Relaxed structures: MoN

In MoN, every Mo atom was replaced by Zr, Hf or W. Each began in the structure of MoN, and the atoms and the lattice relaxed within its symmetry.

HfN (P63/mmc), relaxed in PBEsol (VASP):
{"group": "P6_3/mmc", "cell": {"a": 3.113, "c": 5.61}, "sites": [["Hf", "2a", 0, 0, 0], ["N", "2d", "1/3", "2/3", 0.75]]}
